Crystal record: CdSbO3 (R3)

CdSbO3 was modelled from CdBiO3 (R3) by replacing Bi by Sb.

Our DFT code relaxed the cell in r2SCAN, with our DFT code's soft PAW datasets, plane waves to 500 eV, Gaussian smearing of 0.02 eV. That geometry also served for G0W0@PBEsol (VASP). A copy was also relaxed with PBEsol (our DFT code).

Computing times, on virtual CPUs of a shared Intel Xeon server
Method | k-points | One run
r2SCAN (our DFT code) | 5×5×5 | 2.2 min on 2 CPUs
PBEsol (our DFT code) | 5×5×5 | 2.5 min on 1 CPU
TM (VASP) | 5×5×5 | not given
revTPSS (VASP) | 5×5×5 | not given
HSE06 (our DFT code) | 3×3×3 | 7.8 min on 1 CPU
G0W0@PBEsol (VASP) | 3×3×3 | not given
evGW0@PBEsol (VASP) | 3×3×3 | not given
G0W0+BSE (VASP) | 6×6×6 | not given
One run is the wall time to compute the 10-atom cell from scratch, at fixed geometry with those k-points, plus any analysis of its bands, orbitals and charges, which differs between methods. Semilocal runs correct the energies, forces and stresses of HSE06 (our DFT code) for a coarse k-mesh, and a single run's time leaves them out. The time of a method with +BSE in its name includes its semilocal bands and screening, but not the run whose gap it borrows.

The G0W0@PBEsol gap is rough, as its basis and k-mesh aren't fully converged. Spin-orbit coupling is left out of the properties listed below, though the crystal holds Sb.

Band gap (eV): r2SCAN gives 1.57, G0W0@PBEsol gives 2.13, PBEsol gives 1.26
Formation energy (eV/atom): r2SCAN gives −1.344, PBEsol gives −1.244
Volume per atom (Å³): r2SCAN gives 13.52, PBEsol gives 13.50
Mean static permittivity: PBEsol gives 34.5
Bulk modulus (GPa): r2SCAN gives 122, PBEsol gives 118

In r2SCAN the gap is indirect; the valence edge is mainly O p and Sb s. The self-consistent evGW0@PBEsol in the program VASP gives a band gap of 2.18 eV. Excitons were added by the Bethe-Salpeter equation (G0W0+BSE, in VASP), on r2SCAN bands moved rigidly to the gap of G0W0@PBEsol. In tests, such excitons' binding energies lay 10 to 90% above those of published calculations. The ions are held still. In a polar crystal their screening weakens the real binding, at times severalfold if it is well under 1 eV. Too narrow a borrowed gap puts the excitons too low by as much, and an index too high. In G0W0+BSE, the lowest direct exciton's binding energy is 0.45 eV and the lowest bright exciton's energy is 2.49 eV. The binding energy counts from the smallest direct gap, and that exciton is bright.

At 0 K, PBEsol finds no imaginary vibration at the zone centre, though the hybrid HSE06 in our DFT code finds a vibration that is very soft or unstable.

The crystal is trigonal (R3). Its primitive cell in fractional coordinates:
a, b, c = 5.86, 5.86, 5.86 Å; α, β, γ = 57.84°, 57.84°, 57.84°
O 0.9535 0.5005 0.2641
O 0.5005 0.2641 0.9535
O 0.2641 0.9535 0.5005
O 0.8068 0.0313 0.4252
O 0.4252 0.8068 0.0313
O 0.0313 0.4252 0.8068
Cd 0.6364 0.6364 0.6364
Cd 0.3697 0.3697 0.3697
Sb 0.8579 0.8579 0.8579
Sb 0.1537 0.1537 0.1537